Relaxed structures: AlNi

Biaxial strain was applied to AlNi in the (001) plane. Positive strain is tensile. The atoms and the rest of the lattice relaxed, so that the only stress is the imposed one.

AlNi (C2/m), -3% biaxial strain in the (001) plane, relaxed in r2SCAN (VASP):
{"group": "C2/m", "cell": {"a": 11.179, "b": 3.831, "c": 6.644, "beta": 121.42}, "sites": [["Al", "2d", 0, 0.5, 0.5], ["Al", "4i", 0.1245, 0.5, 0.241], ["Al", "4i", 0.1538, 0, 0.8515], ["Ni", "2a", 0, 0, 0], ["Ni", "4i", 0.1041, 0, 0.4458], ["Ni", "4i", 0.2431, 0.5, 0.7238]]}

AlNi (C2/m), -3% biaxial strain in the (001) plane, relaxed in PBEsol (VASP):
{"group": "C2/m", "cell": {"a": 11.176, "b": 3.828, "c": 6.644, "beta": 121.36}, "sites": [["Al", "2d", 0, 0.5, 0.5], ["Al", "4i", 0.124, 0.5, 0.2396], ["Al", "4i", 0.1532, 0, 0.8516], ["Ni", "2a", 0, 0, 0], ["Ni", "4i", 0.1051, 0, 0.4465], ["Ni", "4i", 0.2429, 0.5, 0.7237]]}

AlNi (C2/m), -1.5% biaxial strain in the (001) plane, relaxed in r2SCAN (VASP):
{"group": "C2/m", "cell": {"a": 11.352, "b": 3.891, "c": 6.607, "beta": 122.05}, "sites": [["Al", "2d", 0, 0.5, 0.5], ["Al", "4i", 0.1268, 0.5, 0.2439], ["Al", "4i", 0.1541, 0, 0.8518], ["Ni", "2a", 0, 0, 0], ["Ni", "4i", 0.1024, 0, 0.4447], ["Ni", "4i", 0.2433, 0.5, 0.7214]]}

AlNi (C2/m), -1.5% biaxial strain in the (001) plane, relaxed in PBEsol (VASP):
{"group": "C2/m", "cell": {"a": 11.348, "b": 3.888, "c": 6.603, "beta": 122.0}, "sites": [["Al", "2d", 0, 0.5, 0.5], ["Al", "4i", 0.1263, 0.5, 0.2421], ["Al", "4i", 0.1535, 0, 0.852], ["Ni", "2a", 0, 0, 0], ["Ni", "4i", 0.1033, 0, 0.4454], ["Ni", "4i", 0.243, 0.5, 0.721]]}

AlNi (C2/m), +1.5% biaxial strain in the (001) plane, relaxed in r2SCAN (VASP):
{"group": "C2/m", "cell": {"a": 11.697, "b": 4.009, "c": 6.576, "beta": 123.36}, "sites": [["Al", "2d", 0, 0.5, 0.5], ["Al", "4i", 0.13, 0.5, 0.2472], ["Al", "4i", 0.1541, 0, 0.8523], ["Ni", "2a", 0, 0, 0], ["Ni", "4i", 0.1007, 0, 0.4439], ["Ni", "4i", 0.2436, 0.5, 0.7178]]}

AlNi (C2/m), +1.5% biaxial strain in the (001) plane, relaxed in PBEsol (VASP):
{"group": "C2/m", "cell": {"a": 11.694, "b": 4.006, "c": 6.564, "beta": 123.3}, "sites": [["Al", "2d", 0, 0.5, 0.5], ["Al", "4i", 0.1295, 0.5, 0.2449], ["Al", "4i", 0.1533, 0, 0.8525], ["Ni", "2a", 0, 0, 0], ["Ni", "4i", 0.1017, 0, 0.4447], ["Ni", "4i", 0.2432, 0.5, 0.7169]]}

AlNi (C2/m), +3% biaxial strain in the (001) plane, relaxed in r2SCAN (VASP):
{"group": "C2/m", "cell": {"a": 11.793, "b": 4.068, "c": 6.569, "beta": 123.44}, "sites": [["Al", "2d", 0, 0.5, 0.5], ["Al", "4i", 0.1311, 0.5, 0.0147], ["Al", "4i", 0.1538, 0, 0.4548], ["Ni", "2a", 0, 0, 0], ["Ni", "4i", 0.1004, 0, 0.7566], ["Ni", "4i", 0.2435, 0.5, 0.7712]]}

AlNi (C2/m), +3% biaxial strain in the (001) plane, relaxed in PBEsol (VASP):
{"group": "C2/m", "cell": {"a": 11.783, "b": 4.065, "c": 6.555, "beta": 123.36}, "sites": [["Al", "2d", 0, 0.5, 0.5], ["Al", "4i", 0.1306, 0.5, 0.0161], ["Al", "4i", 0.153, 0, 0.4529], ["Ni", "2a", 0, 0, 0], ["Ni", "4i", 0.1014, 0, 0.7578], ["Ni", "4i", 0.2431, 0.5, 0.7717]]}

AlNi (C2/m), +3% biaxial strain in the (001) plane, other dimensions held, relaxed in r2SCAN (VASP):
{"group": "C2/m", "cell": {"a": 11.87, "b": 4.068, "c": 6.645, "beta": 123.48}, "sites": [["Al", "2d", 0, 0.5, 0.5], ["Al", "4i", 0.1314, 0.5, 0.25], ["Al", "4i", 0.1536, 0, 0.8517], ["Ni", "2a", 0, 0, 0], ["Ni", "4i", 0.1004, 0, 0.4439], ["Ni", "4i", 0.2439, 0.5, 0.7181]]}

AlNi (C2/m), +3% biaxial strain in the (001) plane, other dimensions held, relaxed in PBEsol (VASP):
{"group": "C2/m", "cell": {"a": 11.867, "b": 4.065, "c": 6.637, "beta": 123.43}, "sites": [["Al", "2d", 0, 0.5, 0.5], ["Al", "4i", 0.1308, 0.5, 0.2477], ["Al", "4i", 0.1527, 0, 0.852], ["Ni", "2a", 0, 0, 0], ["Ni", "4i", 0.1015, 0, 0.4449], ["Ni", "4i", 0.2435, 0.5, 0.717]]}
